Relaxed structures: Cs2InBiI6

Films of Cs2InBiI6 with (10-10) faces were cut to different thicknesses. Each has the bulk's composition, and bare surfaces. The in-plane lattice was held at the bulk's, and all atoms relaxed.

Cs2InBiI6 (R-3), relaxed in PBEsol:
{"group": "R-3", "cell": {"a": 8.848, "c": 20.779}, "sites": [["Bi", "3a", 0, 0, 0], ["Cs", "6c", 0, 0, 0.2445], ["I", "18f", 0.0118, 0.4471, 0.7508], ["In", "3b", 0, 0, 0.5]]}

Cs2InBiI6 (R-3), relaxed in r2SCAN+D3(BJ):
{"group": "R-3", "cell": {"a": 8.924, "c": 20.883}, "sites": [["Bi", "3a", 0, 0, 0], ["Cs", "6c", 0, 0, 0.2501], ["I", "18f", 0.0118, 0.4472, 0.7501], ["In", "3b", 0, 0, 0.5]]}

The (10-10) surface of Cs2InBiI6 (R-3), 5.1 Å film, relaxed in HSE06:
20
Lattice="9.0539 0 0 0 21.2719 0 0 0 17.2949" pbc="T T F"
I 6.19 9.453 6.395
I 2.864 19.513 6.48
I 8.068 1.649 7.311
I 0.963 12.164 7.403
Bi 4.175 7.478 7.608
In 4.916 17.767 7.725
I 1.792 5.607 7.82
Cs 4.289 1.432 8.046
Cs 4.865 12.654 8.13
I 7.466 15.54 8.468
I 6.115 5.731 8.827
Cs 8.715 8.618 9.165
Cs 0.238 19.84 9.248
I 2.735 15.665 9.475
In 8.665 3.505 9.57
Bi 0.352 13.793 9.687
I 3.564 9.108 9.892
I 5.513 19.623 9.984
I 1.663 1.759 10.815
I 7.39 11.819 10.9

The (10-10) surface of Cs2InBiI6 (R-3), 5.1 Å film, relaxed in PBEsol:
20
Lattice="8.8477 0 0 0 20.7792 0 0 0 17.2949" pbc="T T F"
I 6.058 9.274 6.478
I 2.951 19.161 6.536
I 7.928 1.403 7.151
I 0.901 11.857 7.269
Bi 4.15 7.301 7.733
I 1.86 5.23 7.98
In 4.77 17.458 8.03
Cs 4.197 1.609 8.119
Cs 4.617 12.365 8.251
I 7.044 15.328 8.474
I 6.227 5.451 8.821
Cs 8.654 8.414 9.044
Cs 0.227 19.17 9.176
In 8.502 3.321 9.265
I 2.564 15.549 9.315
Bi 0.274 13.478 9.561
I 3.523 8.922 10.026
I 5.343 19.377 10.144
I 1.472 1.618 10.759
I 7.214 11.505 10.817

The (10-10) surface of Cs2InBiI6 (R-3), 5.1 Å film, relaxed in r2SCAN:
20
Lattice="8.9841 0 0 0 21.195 0 0 0 17.2949" pbc="T T F"
I 6.144 9.373 6.415
I 2.928 19.51 6.471
I 8.071 1.491 7.232
I 0.911 12.14 7.359
Bi 4.156 7.396 7.645
In 4.91 17.824 7.846
Cs 4.217 1.625 8.035
I 1.808 5.401 7.966
Cs 4.789 12.631 8.122
I 7.302 15.617 8.493
I 6.174 5.578 8.802
Cs 8.687 8.564 9.173
I 2.684 15.794 9.328
Cs 0.275 19.57 9.26
In 8.566 3.371 9.449
Bi 0.337 13.799 9.65
I 3.581 9.055 9.936
I 5.405 19.704 10.063
I 1.564 1.685 10.824
I 7.332 11.822 10.88

The (10-10) surface of Cs2InBiI6 (R-3), 5.1 Å film, relaxed in r2SCAN+D3(BJ):
20
Lattice="8.9229 0 0 0 20.8896 0 0 0 17.2949" pbc="T T F"
I 6.145 9.213 6.432
I 2.915 19.249 6.462
I 8.035 1.413 7.209
I 0.896 11.93 7.342
Bi 4.11 7.298 7.655
In 4.903 17.612 7.862
Cs 4.171 1.678 8.018
I 1.768 5.277 7.975
Cs 4.758 12.476 8.058
I 7.263 15.44 8.48
I 6.122 5.449 8.815
Cs 8.626 8.414 9.236
I 2.693 15.612 9.32
Cs 0.291 19.212 9.277
In 8.481 3.277 9.433
Bi 0.351 13.591 9.64
I 3.565 8.959 9.953
I 5.35 19.476 10.086
I 1.546 1.64 10.833
I 7.24 11.677 10.863

The (10-10) surface of Cs2InBiI6 (R-3), 7.7 Å film, relaxed in HSE06:
30
Lattice="9.0539 0 0 0 21.2719 0 0 0 19.8493" pbc="T T F"
I 2.037 19.74 5.542
In 4.014 17.594 6.356
I 3.893 8.501 6.473
Cs 3.844 1.478 7.027
I 1.76 4.784 7.172
I 6.746 15.151 8.092
I 2.156 15.578 8.137
Cs 8.606 18.548 8.182
I 0.321 11.602 8.28
I 7.455 1.008 8.409
Cs 4.274 12.092 8.393
Bi 3.348 6.802 8.755
I 5.76 5.192 8.897
I 4.615 19.349 9.093
In 0 3.545 9.925
Bi 0 14.181 9.925
I 4.439 9.014 10.756
I 3.294 1.898 10.952
Bi 5.706 0.289 11.095
I 1.599 6.083 11.44
Cs 4.78 16.271 11.457
I 8.733 16.761 11.569
Cs 0.448 9.814 11.668
I 6.898 12.785 11.713
I 2.308 13.211 11.757
I 7.294 2.307 12.677
Cs 5.21 5.613 12.823
I 5.161 19.862 13.376
In 5.04 10.769 13.493
I 7.017 8.623 14.308

The (10-10) surface of Cs2InBiI6 (R-3), 7.7 Å film, relaxed in PBEsol:
30
Lattice="8.8477 0 0 0 20.7792 0 0 0 19.8493" pbc="T T F"
I 2.079 19.214 5.593
I 3.656 8.331 6.533
In 4.08 17.16 6.525
Cs 3.781 1.411 7.09
I 1.71 4.576 7.216
I 6.58 14.958 8.129
I 0.292 11.362 8.18
I 2.238 15.218 8.24
Cs 4.199 11.813 8.406
Cs 8.647 18.141 8.376
I 7.319 0.885 8.507
Bi 3.375 6.534 8.787
I 5.838 4.901 8.981
I 4.317 18.945 9.178
In 0 3.463 9.925
Bi 0 13.853 9.925
I 4.53 8.761 10.671
I 3.01 2.026 10.869
Bi 5.472 0.393 11.062
I 1.528 6.042 11.343
Cs 4.649 15.893 11.443
Cs 0.2 9.564 11.473
I 6.61 12.488 11.609
I 2.268 12.747 11.721
I 8.556 16.344 11.669
I 7.138 2.351 12.633
Cs 5.067 5.515 12.759
In 4.767 10.545 13.325
I 5.191 19.375 13.316
I 6.768 8.491 14.257

The (10-10) surface of Cs2InBiI6 (R-3), 7.7 Å film, relaxed in r2SCAN:
30
Lattice="8.9841 0 0 0 21.195 0 0 0 19.8493" pbc="T T F"
I 1.998 19.663 5.548
In 4 17.553 6.354
I 3.82 8.484 6.503
Cs 3.802 1.496 7.044
I 1.691 4.767 7.177
I 6.663 15.128 8.106
I 2.176 15.546 8.138
I 0.304 11.56 8.238
Cs 8.541 18.481 8.217
I 7.437 0.992 8.396
Cs 4.272 12.046 8.396
Bi 3.336 6.742 8.78
I 5.765 5.096 8.901
I 4.532 19.29 9.083
In 0 3.533 9.925
Bi 0 14.13 9.925
I 4.452 8.97 10.766
I 3.219 1.969 10.949
Bi 5.648 0.323 11.069
I 1.547 6.073 11.453
Cs 4.712 16.214 11.453
Cs 0.443 9.779 11.632
I 8.68 16.7 11.611
I 6.808 12.714 11.711
I 2.321 13.132 11.743
I 7.293 2.298 12.673
Cs 5.182 5.569 12.806
I 5.164 19.776 13.346
In 4.984 10.707 13.495
I 6.986 8.597 14.302

The (10-10) surface of Cs2InBiI6 (R-3), 7.7 Å film, relaxed in r2SCAN+D3(BJ):
30
Lattice="8.9229 0 0 0 20.8896 0 0 0 19.8493" pbc="T T F"
I 2.002 19.382 5.502
In 4.009 17.277 6.317
I 3.854 8.372 6.526
Cs 3.779 1.506 7.02
I 1.645 4.727 7.188
I 6.615 14.924 8.1
I 2.177 15.296 8.115
Cs 8.524 18.234 8.19
I 0.275 11.338 8.264
I 7.387 0.984 8.358
Cs 4.258 11.864 8.404
Bi 3.319 6.658 8.811
I 5.743 5.01 8.929
I 4.454 19.003 9.057
In 0 3.482 9.925
Bi 0 13.926 9.925
I 4.469 8.85 10.792
I 3.18 1.953 10.92
Bi 5.604 0.305 11.038
Cs 4.665 15.988 11.446
I 1.536 5.98 11.491
I 8.648 16.515 11.585
Cs 0.399 9.619 11.659
I 6.746 12.557 11.734
I 2.308 12.928 11.75
I 7.278 2.236 12.661
Cs 5.144 5.457 12.829
I 5.069 19.481 13.324
In 4.914 10.576 13.532
I 6.92 8.471 14.348

The (10-10) surface of Cs2InBiI6 (R-3), 10.2 Å film, relaxed in HSE06:
40
Lattice="9.0539 0 0 0 21.2719 0 0 0 22.4038" pbc="T T F"
I 2.413 19.892 6.42
I 6.522 9.519 6.649
In 4.503 17.968 7.221
I 8.132 1.274 7.267
Bi 4.615 7.438 7.653
I 0.891 12.16 7.67
Cs 4.346 1.581 7.811
Cs 4.695 12.716 8.193
I 7.329 15.605 8.242
I 2.423 5.342 8.325
I 6.697 5.738 8.681
I 2.538 16.032 9.064
In 8.767 3.238 9.342
Cs 0.111 19.292 9.539
Cs 0.087 8.929 9.886
Bi 0.263 14.132 9.861
I 4.156 8.849 10.097
I 5.06 19.484 10.063
I 1.917 1.49 10.795
I 7.253 12.089 11.042
I 6.328 2.093 11.361
I 2.61 12.691 11.608
I 0.371 5.332 12.306
I 8.521 15.969 12.341
Bi 4.264 0.05 12.543
Cs 4.44 5.252 12.518
Cs 4.416 16.161 12.864
In 4.813 10.943 13.062
I 1.989 19.421 13.339
I 6.884 8.443 13.723
I 2.104 8.839 14.079
Cs 8.886 1.465 14.211
I 6.252 19.848 14.162
Cs 0.181 12.6 14.592
I 3.636 2.021 14.734
Bi 8.966 6.744 14.751
I 5.449 12.907 15.136
In 0.024 17.485 15.183
I 7.059 4.662 15.755
I 2.114 15.561 15.984

The (10-10) surface of Cs2InBiI6 (R-3), 10.2 Å film, relaxed in PBEsol:
40
Lattice="8.8477 0 0 0 20.7792 0 0 0 22.4038" pbc="T T F"
I 2.414 19.504 6.594
I 6.481 9.294 6.812
I 8.133 1.327 7.383
In 4.436 17.522 7.371
Bi 4.522 7.259 7.737
I 0.78 11.794 7.706
Cs 4.371 1.617 7.942
Cs 4.528 12.367 8.238
I 7.009 15.331 8.292
I 2.349 5.141 8.493
I 6.601 5.498 8.779
I 2.487 15.667 9.066
In 8.685 3.252 9.456
Cs 0.16 18.865 9.625
Bi 0.166 13.801 9.855
Cs 0.083 8.674 10.026
I 5.017 18.995 10.094
I 4.141 8.677 10.224
I 1.922 1.471 10.828
I 6.976 11.804 11.071
I 6.296 2.049 11.333
I 2.501 12.382 11.576
I 0.283 5.176 12.18
I 8.255 15.637 12.31
Cs 4.341 5.178 12.378
Bi 4.258 0.052 12.549
Cs 4.264 15.767 12.778
In 4.587 10.601 12.947
I 1.937 18.965 13.338
I 6.67 8.355 13.625
I 2.075 8.712 13.911
I 6.262 19.301 14.112
Cs 8.743 1.486 14.166
Cs 0.053 12.236 14.462
I 3.644 2.059 14.698
Bi 8.749 6.594 14.667
I 5.139 12.526 15.02
In 8.836 17.11 15.033
I 6.791 4.558 15.592
I 2.01 15.128 15.81

The (10-10) surface of Cs2InBiI6 (R-3), 10.2 Å film, relaxed in r2SCAN:
40
Lattice="8.9841 0 0 0 21.195 0 0 0 22.4038" pbc="T T F"
I 2.346 19.842 6.474
I 6.542 9.447 6.677
In 4.46 17.93 7.207
I 8.141 1.34 7.291
Bi 4.579 7.405 7.667
I 0.835 12.084 7.677
Cs 4.314 1.639 7.825
Cs 4.663 12.629 8.176
I 7.21 15.604 8.3
I 2.373 5.299 8.419
I 6.661 5.642 8.709
I 2.545 15.983 9.032
In 8.721 3.267 9.389
Cs 0.095 19.216 9.621
Bi 0.246 14.089 9.861
Cs 0.081 8.834 9.979
I 5.003 19.394 10.032
I 4.171 8.844 10.135
I 1.882 1.494 10.801
I 7.164 12.053 11.074
I 6.312 2.077 11.33
I 2.61 12.636 11.603
I 0.322 5.286 12.269
Cs 4.411 5.296 12.425
I 8.473 15.931 12.372
Bi 4.246 0.041 12.543
Cs 4.397 16.109 12.783
In 4.755 10.863 13.014
I 1.947 19.343 13.372
I 6.815 8.488 13.694
I 2.119 8.831 13.985
I 6.266 19.721 14.103
Cs 8.813 1.501 14.228
Cs 0.178 12.491 14.578
I 3.657 2.046 14.727
Bi 8.897 6.725 14.737
I 5.336 12.79 15.113
In 0.032 17.395 15.196
I 6.934 4.683 15.727
I 2.146 15.483 15.93

The (10-10) surface of Cs2InBiI6 (R-3), 10.2 Å film, relaxed in r2SCAN+D3(BJ):
40
Lattice="8.9229 0 0 0 20.8896 0 0 0 22.4038" pbc="T T F"
I 2.311 19.577 6.518
I 6.544 9.325 6.714
In 4.454 17.685 7.199
I 8.051 1.307 7.301
Bi 4.514 7.343 7.664
I 0.87 11.872 7.697
Cs 4.26 1.689 7.836
Cs 4.653 12.465 8.194
I 7.187 15.405 8.303
I 2.277 5.267 8.434
I 6.564 5.539 8.711
I 2.562 15.78 9.073
In 8.631 3.23 9.389
Cs 0.07 18.927 9.646
Bi 0.265 13.881 9.875
Cs 0.1 8.638 9.974
I 4.99 19.12 10.031
I 4.157 8.756 10.151
I 1.839 1.466 10.784
I 7.136 11.848 11.07
I 6.248 2.079 11.333
I 2.623 12.46 11.62
I 0.305 5.17 12.253
Cs 4.362 5.288 12.43
I 8.394 15.696 12.373
Bi 4.196 0.045 12.529
Cs 4.392 15.889 12.757
In 4.753 10.696 13.015
I 1.899 19.036 13.331
I 6.821 8.387 13.693
I 2.184 8.66 13.97
I 6.198 19.411 14.101
Cs 8.731 1.461 14.21
Cs 0.201 12.238 14.568
I 3.592 2.054 14.706
Bi 8.87 6.583 14.74
I 5.334 12.62 15.103
In 0.007 17.131 15.205
I 6.84 4.602 15.69
I 2.151 15.239 15.886
